Computed properties of PNbSe4 (Cmmm)

PNbSe4 was modelled from SbNbSe4 (Cmmm; itself made from VO2 by substitution) by replacing Sb by P.

We optimised the atoms and lattice with plane-wave PBE in VASP, keeping the symmetry. For comparison we relaxed it with the machine-learned potential PET-MAD-S 1.6.

Computing times, on virtual CPUs of a shared Intel Xeon (Granite Rapids) server
Method | k-points | One run
PBE (VASP) | 6×6×11 | 1.8 min on 1 CPU
PET-MAD-S 1.6 | n/a | under 1 s on 1 CPU
One run is the wall time to compute the 6-atom cell from scratch, at fixed geometry with those k-points, plus any analysis of its bands, orbitals and charges, which differs between methods.

A machine-learned potential finds that this structure, once disturbed, distorts and gains at least 143 meV per atom. The density of states is a broadened average over interpolated bands, and can be 20% or more from the value at the Fermi level itself. The formation energy's elemental references include orthorhombic P.

The crystal is orthorhombic (Cmmm). Its primitive cell in JSON:
{"lattice_angstrom": [[4.4519, -4.3511, 0.0], [4.4519, 4.3511, 0.0], [0.0, 0.0, 3.6476]], "species": ["Se", "Se", "Se", "Se", "Nb", "P"], "fractional": [[0.7017, 0.2983, 0.0], [0.2983, 0.7017, 0.0], [0.7957, 0.7957, 0.5], [0.2043, 0.2043, 0.5], [0.0, 0.0, 0.0], [0.5, 0.5, 0.5]]}

Method | Formation energy (eV/atom) | Volume per atom (Å³) | Density of states at E_F (states/eV per atom)
PBE | −0.180 | 23.55 | 0.38
PET-MAD-S 1.6 | −0.227 | 23.13 | n/a

It has no band gap in PBE, and the states at the Fermi level are mainly Se p and Nb d.

At 0 K, PET-MAD-S 1.6 finds it unstable, with imaginary vibration at the zone centre (down to 124i cm⁻¹).